Relaxed structures: PtPdSi

Films of PtPdSi with (010) faces were cut to different thicknesses. Each has the bulk's composition, and bare surfaces. Indices refer to the conventional cell of the ordered crystal (Cm). On the hexagonal axes of the simpler crystal in which Pd and Pt aren't told apart, (010) is of the type {10-10}. The in-plane lattice was held at the bulk's, and all atoms relaxed.

PtPdSi (Amm2), relaxed in r2SCAN (VASP):
{"group": "Amm2", "cell": {"a": 3.558, "b": 11.189, "c": 6.482}, "sites": [["Pd", "2b", 0.5, 0, 0.6161], ["Pd", "4d", 0, 0.131, 0.8652], ["Pt", "2a", 0, 0, 0.2768], ["Pt", "4e", 0.5, 0.1998, 0.1834], ["Si", "2b", 0.5, 0, 0.0092], ["Si", "4d", 0, 0.17, 0.5003]]}

The (010) surface of PtPdSi (Amm2), 3.7 Å film, relaxed in r2SCAN (VASP):
6
Lattice="3.5629 0 0 0 6.4587 0 0 0 15.6493" pbc="T T F"
Pd 3.563 0.87 6.403
Si 3.563 3.203 7.127
Pt 1.781 5.276 7.376
Pt 1.781 2.046 8.274
Si 3.563 6.433 8.523
Pd 3.563 4.099 9.246

The (010) surface of PtPdSi (Amm2), 3.7 Å film, relaxed in PBEsol (Quantum ESPRESSO):
6
Lattice="3.4966 0.0001 0 0.0001 6.4684 0 0 0 15.6493" pbc="T T F"
Pd 0 0.88 6.413
Si 3.496 3.227 7.122
Pt 1.748 5.256 7.335
Pt 1.748 2.022 8.315
Si 3.496 6.461 8.528
Pd 0 4.114 9.236

The (010) surface of PtPdSi (Amm2), 9.3 Å film, relaxed in r2SCAN (VASP) (doubtful: the cells may differ in a second way, such as a distortion that only some of them made, so their differences needn't come from the stated change):
15
Lattice="3.5629 0 0 0 6.4587 0 0 0 21.2507" pbc="T T F"
Pd 0 0.884 6.548
Si 0 3.293 6.984
Pt 1.781 5.198 7.257
Pt 1.781 2.108 8.325
Si 0 6.431 8.654
Pd 0 4.096 9.23
Pt 0 1.378 10.625
Si 1.781 3.104 10.625
Pd 1.781 5.718 10.625
Pd 0 4.096 12.021
Si 0 6.431 12.597
Pt 1.781 2.108 12.926
Pt 1.781 5.198 13.994
Si 0 3.293 14.266
Pd 0 0.884 14.703

The (010) surface of PtPdSi (Amm2), 9.3 Å film, relaxed in PBEsol (Quantum ESPRESSO) (doubtful: the cells may differ in a second way, such as a distortion that only some of them made, so their differences needn't come from the stated change):
15
Lattice="3.4966 0.0001 0 0.0001 6.4684 0 0 0 21.2507" pbc="T T F"
Pd 0 0.887 6.557
Si 0 3.298 6.982
Pt 1.749 5.193 7.236
Pt 1.748 2.071 8.361
Si 3.496 6.451 8.665
Pd 0 4.113 9.219
Pt 0 1.398 10.625
Si 1.748 3.137 10.625
Pd 1.748 5.743 10.625
Pd 0 4.113 12.032
Si 3.496 6.451 12.586
Pt 1.748 2.071 12.889
Pt 1.749 5.193 14.015
Si 0 3.298 14.269
Pd 0 0.887 14.694

The (010) surface of PtPdSi (Amm2), 14.9 Å film, relaxed in r2SCAN (VASP) (doubtful: the cells may differ in a second way, such as a distortion that only some of them made, so their differences needn't come from the stated change):
24
Lattice="3.5629 0 0 0 6.4587 0 0 0 26.852" pbc="T T F"
Pd 0 1.038 6.424
Si 0 3.421 6.973
Pt 1.781 5.317 7.208
Pt 1.781 2.277 8.219
Si 0 0.017 8.461
Pd 0 4.206 9.287
Pt 0 1.379 10.374
Si 1.781 3.103 10.602
Pd 1.781 5.686 10.872
Pd 0 3.926 12.181
Si 0 6.362 12.433
Pt 1.781 1.68 12.649
Pt 1.781 4.909 14.203
Si 0 3.133 14.419
Pd 0 0.697 14.671
Pd 1.781 2.457 15.981
Si 1.781 6.332 16.25
Pt 0 4.608 16.478
Pd 0 0.977 17.565
Si 0 3.247 18.391
Pt 1.781 5.506 18.633
Pt 1.781 2.088 19.644
Si 0 0.192 19.879
Pd 0 4.268 20.428

The (010) surface of PtPdSi (Amm2), 14.9 Å film, relaxed in PBEsol (Quantum ESPRESSO) (doubtful: the cells may differ in a second way, such as a distortion that only some of them made, so their differences needn't come from the stated change):
24
Lattice="3.4966 0.0001 0 0.0001 6.4684 0 0 0 26.852" pbc="T T F"
Pd 0 0.996 6.481
Si 0 3.392 6.987
Pt 1.748 5.294 7.23
Pt 1.748 2.198 8.282
Si 0 0.015 8.544
Pd 0 4.191 9.271
Pt 0 1.403 10.447
Si 1.748 3.14 10.62
Pd 1.748 5.716 10.807
Pd 0 3.979 12.172
Si 0 6.386 12.458
Pt 1.748 1.762 12.701
Pt 1.748 4.996 14.151
Si 0 3.151 14.394
Pd 0 0.745 14.68
Pd 1.748 2.481 16.045
Si 1.748 6.374 16.232
Pt 0 4.637 16.405
Pd 0 0.957 17.581
Si 0 3.249 18.308
Pt 1.748 5.432 18.57
Pt 1.748 2.059 19.622
Si 0 0.158 19.865
Pd 0 4.23 20.371
